AuAg4NiSn2 (Amm2)

This crystal was built from AuCu4NiSn2 (Amm2; itself made from Cu3Sn by substitution) by replacing Cu by Ag.

Structure relaxed by PBEsol in the program VASP. Relaxed separately: the machine-learned potential SevenNet-0.

Computing times, on virtual CPUs of a shared AMD EPYC server
Method | k-points | One run
PBEsol (VASP) | 9×8×8 | 1.8 min on 6 CPUs
r2SCAN (VASP) | 9×8×8 | 3.5 min on 16 CPUs
SevenNet-0 | n/a | under 1 s on 1 CPU
One run is the wall time to compute the 8-atom cell from scratch, at fixed geometry with those k-points, plus any analysis of its bands, orbitals and charges, which differs between methods.

A machine-learned potential finds that this structure, once disturbed, distorts and gains at least 23 meV per atom. The properties listed below are for a state with no moment on Ni. The density of states is a broadened average over interpolated bands, and can be 20% or more from the value at the Fermi level itself.

The crystal is orthorhombic (Amm2). Its primitive cell in extended XYZ format, in Å:
8
Lattice="4.6377 0 0 0 2.8518 5.2214 0 -2.8518 5.2214" pbc="T T T"
Ni 2.319 0 1.856
Ag 2.319 1.437 4.431
Ag 2.319 -1.437 4.431
Ag 0 1.469 6.029
Ag 0 -1.469 6.029
Sn 2.319 0 7.002
Sn 0 0 3.296
Au 0 0 8.699

Property | Method and value
Formation energy (eV/atom) | PBEsol gives −0.021, SevenNet-0 gives −0.008
Volume per atom (Å³) | PBEsol gives 17.26, SevenNet-0 gives 18.45
Density of states at E_F (states/eV per atom) | PBEsol gives 0.39

It has no band gap in PBEsol.

At 0 K, SevenNet-0 finds a vibration that is very soft or unstable.